Relaxed structures: LuYPCl

In LuYPCl, every Y atom was replaced by Sc or La. Each began in the structure of LuYPCl, and the atoms and the lattice relaxed within its symmetry.

LuLaPCl (R3m), held on the lattice of LuYPCl, relaxed in PBEsol (VASP):
{"group": "R3m", "cell": {"a": 3.917, "c": 19.117}, "sites": [["Cl", "3a", 0, 0, 0.0093], ["La", "3a", 0, 0, 0.2443], ["Lu", "3a", 0, 0, 0.7559], ["P", "3a", 0, 0, 0.4904]]}
